Relaxed structures: Sb4Se3Te3

Sheets with different numbers of (001) layers were taken from layered Sb4Se3Te3, stacked as in the bulk. Indices refer to the conventional cell of the ordered crystal (Pm). Each sheet stands free in vacuum, and its atoms and in-plane lattice relaxed.

Sb4Se3Te3 (Pm), relaxed in PBE+D3(BJ) (VASP):
{"group": "Pm", "cell": {"a": 11.646, "b": 4.104, "c": 12.211, "beta": 90.39}, "sites": [["Sb", "1a", 0.0209, 0, 0.8519], ["Sb", "1a", 0.4806, 0, 0.3549], ["Sb", "1a", 0.6626, 0, 0.0165], ["Sb", "1a", 0.8326, 0, 0.5274], ["Sb", "1b", 0.1832, 0.5, 0.4871], ["Sb", "1b", 0.3278, 0.5, 0.9816], ["Sb", "1b", 0.5509, 0.5, 0.643], ["Sb", "1b", 0.945, 0.5, 0.1489], ["Se", "1a", 0.3841, 0, 0.5499], ["Se", "1a", 0.6999, 0, 0.7125], ["Se", "1b", 0.5486, 0.5, 0.1187], ["Se", "1b", 0.6467, 0.5, 0.4478], ["Se", "1b", 0.8528, 0.5, 0.9506], ["Se", "1b", 0.9473, 0.5, 0.6272], ["Te", "1a", 0.0542, 0, 0.3715], ["Te", "1a", 0.1312, 0, 0.0611], ["Te", "1a", 0.4481, 0, 0.8569], ["Te", "1a", 0.7836, 0, 0.2305], ["Te", "1b", 0.188, 0.5, 0.7793], ["Te", "1b", 0.3117, 0.5, 0.2827]]}

A sheet of Sb4Se3Te3 (Pm), 1 layer, relaxed in PBE+D3(BJ) (VASP):
20
Lattice="11.3591 0 0 0 4.102 0 0 0 24.5731" pbc="T T F"
Te 9.006 0 6.217
Sb 10.675 2.051 7.472
Se 6.053 2.051 7.58
Te 1.606 0 8.533
Sb 7.408 0 8.785
Sb 3.777 2.051 9.562
Se 9.575 2.051 9.85
Te 5.268 0 11.046
Sb 0.297 0 11.06
Te 2.207 2.051 12.048
Se 8.063 0 12.842
Sb 6.313 2.051 13.703
Se 10.907 2.051 13.97
Se 4.347 0 14.812
Sb 9.481 0 15.148
Sb 1.875 2.051 15.834
Se 7.487 2.051 16.077
Sb 5.444 0 17.175
Te 0.547 0 17.361
Te 3.661 2.051 18.265

A sheet of Sb4Se3Te3 (Pm), 2 layers, relaxed in PBE+D3(BJ) (VASP):
40
Lattice="11.5131 0 0 0 4.1025 0 0 0 36.7834" pbc="T T F"
Te 9.085 0 6.221
Sb 10.786 2.051 7.436
Se 6.146 2.051 7.571
Te 1.583 0 8.468
Sb 7.481 0 8.784
Sb 3.79 2.051 9.496
Se 9.713 2.051 9.824
Sb 0.258 0 10.987
Te 5.268 0 10.987
Te 2.192 2.051 11.959
Se 8.135 0 12.785
Sb 6.413 2.051 13.632
Se 10.997 2.051 13.835
Se 4.477 0 14.787
Sb 9.657 0 15.056
Sb 2.168 2.051 15.551
Se 7.546 2.051 16.023
Te 0.706 0 17
Sb 5.617 0 17.168
Te 3.672 2.051 18.062
Te 9.114 0 18.721
Sb 10.991 2.051 19.731
Se 6.398 2.051 20.1
Te 1.65 0 20.83
Sb 7.75 0 21.339
Sb 3.898 2.051 21.825
Se 9.929 2.051 22.155
Te 5.32 0 23.346
Sb 0.381 0 23.388
Te 2.306 2.051 24.312
Se 8.198 0 25.089
Sb 6.438 2.051 25.962
Se 11.077 2.051 26.213
Se 4.492 0 27.049
Sb 9.643 0 27.378
Sb 1.932 2.051 28.041
Se 7.622 2.051 28.326
Sb 5.557 0 29.422
Te 0.611 0 29.568
Te 3.741 2.051 30.46
